Crystal record: K2La2Zr3O10 (I4/mmm)

This crystal was modelled from K2La2Ti3O10 (I4/mmm) by replacing Ti by Zr.

How was it computed?
VASP relaxed the cell in PBE, with PBE PAW potentials (O, K_sv, Zr_sv, La), a 520 eV cutoff, Gaussian smearing of 0.1 eV. A copy was also relaxed with the machine-learned potential CHGNet 0.3.0.

Computing times, on virtual CPUs of a shared server
Method | k-points | One run
PBE (VASP) | 9×9×9 | 3.8 min on 12 CPUs
CHGNet 0.3.0 | n/a | under 1 s on 1 CPU
One run is the wall time to compute the 17-atom cell from scratch, at fixed geometry with those k-points, plus any analysis of its bands, orbitals and charges, which differs between methods.

A machine-learned potential finds that this structure, once disturbed, distorts and gains at least 45 meV per atom.

What does the calculation predict?
Property | PBE | CHGNet 0.3.0
Band gap (eV) | 3.17 | n/a
Formation energy (eV/atom) | −3.110 | n/a
Volume per atom (Å³) | 15.55 | 15.73
Harmonic-mean electron mass (m_e) | 1.132 | n/a

In PBE the gap is nearly direct; the valence edge is mainly O p; the conduction edge is mainly Zr d and La f.

What is known of its stability?
At 0 K, CHGNet 0.3.0 finds it unstable, with imaginary vibration at the zone centre (down to 105i cm⁻¹).

Where are the atoms?
The crystal is tetragonal, I4/mmm (No. 139), with a = 4.101 Å, c = 31.436 Å. Its sites are O 4e (0, 0, 0.2009), 8g (0, 1/2, 0.1232), 4e (0, 0, 0.0658), 4c (0, 1/2, 0); K 4e (0, 0, 0.2872); Zr 4e (0, 0, 0.1394), 2a (0, 0, 0); La 4e (0, 0, 0.4272). K has 5 O at 2.71 to 2.92 Å; Zr has 6 O at 1.93 to 2.31 Å.